Relaxed structures: PuGe3

The amount of Si in PuGe3 was varied, by putting it in place of one Ge atom in cells of 32, 16 and 8 atoms. In each cell the atoms and the lattice relaxed.

PuGe3 (Pm-3m), spin-polarized, not the ground state, relaxed in optB86b-vdW (VASP):
{"group": "Pm-3m", "cell": {"a": 4.243}, "sites": [["Ge", "3c", 0, 0.5, 0.5], ["Pu", "1a", 0, 0, 0]]}

Si substituting for Ge in PuGe3 (Pm-3m), 4.17% Si, spin-polarized, not the ground state, relaxed in PBEsol (our DFT code):
{"group": "P4/mmm", "cell": {"a": 8.347, "c": 8.348}, "sites": [["Ge", "1b", 0, 0, 0.5], ["Ge", "1c", 0.5, 0.5, 0], ["Ge", "1d", 0.5, 0.5, 0.5], ["Ge", "2e", 0, 0.5, 0.5], ["Ge", "2f", 0, 0.5, 0], ["Ge", "8s", 0, 0.2472, 0.2486], ["Ge", "8t", 0.2497, 0.5, 0.2497], ["Pu", "4j", 0.2488, 0.2488, 0], ["Pu", "4k", 0.2498, 0.2498, 0.5], ["Si", "1a", 0, 0, 0]]}

Si substituting for Ge in PuGe3 (Pm-3m), 8.33% Si, spin-polarized, not the ground state, relaxed in PBEsol (our DFT code):
{"group": "I4/mmm", "cell": {"a": 8.341, "c": 8.337}, "sites": [["Ge", "2b", 0, 0, 0.5], ["Ge", "4c", 0, 0.5, 0], ["Ge", "16n", 0, 0.2474, 0.2489], ["Pu", "8h", 0.2491, 0.2491, 0], ["Si", "2a", 0, 0, 0]]}

Si substituting for Ge in PuGe3 (Pm-3m), 8.33% Si, spin-polarized, not the ground state, relaxed in HSE06 (our DFT code) (doubtful: the cells may be in different spin or electronic states, so their differences needn't come from the stated change):
{"group": "I4/mmm", "cell": {"a": 8.48, "c": 8.676}, "sites": [["Ge", "2b", 0, 0, 0.5], ["Ge", "4c", 0, 0.5, 0], ["Ge", "16n", 0, 0.2466, 0.2495], ["Pu", "8h", 0.2485, 0.2485, 0], ["Si", "2a", 0, 0, 0]]}

Si substituting for Ge in PuGe3 (Pm-3m), 16.7% Si, spin-polarized, not the ground state, relaxed in PBEsol (our DFT code):
{"group": "I4/mmm", "cell": {"a": 5.869, "c": 8.316}, "sites": [["Ge", "2a", 0, 0, 0], ["Ge", "8f", 0.25, 0.25, 0.25], ["Pu", "4c", 0, 0.5, 0], ["Si", "2b", 0, 0, 0.5]]}

Si substituting for Ge in PuGe3 (Pm-3m), 16.7% Si, spin-polarized, not the ground state, relaxed in optB86b-vdW (VASP):
{"group": "I4/mmm", "cell": {"a": 5.949, "c": 8.439}, "sites": [["Ge", "2a", 0, 0, 0], ["Ge", "8f", 0.25, 0.25, 0.25], ["Pu", "4c", 0, 0.5, 0], ["Si", "2b", 0, 0, 0.5]]}

Si substituting for Ge in PuGe3 (Pm-3m), 16.7% Si, spin-polarized, not the ground state, relaxed in HSE06 (our DFT code) (doubtful: the cells may be in different spin or electronic states, so their differences needn't come from the stated change):
{"group": "I4/mmm", "cell": {"a": 5.981, "c": 8.617}, "sites": [["Ge", "2a", 0, 0, 0], ["Ge", "8f", 0.25, 0.25, 0.25], ["Pu", "4c", 0, 0.5, 0], ["Si", "2b", 0, 0, 0.5]]}
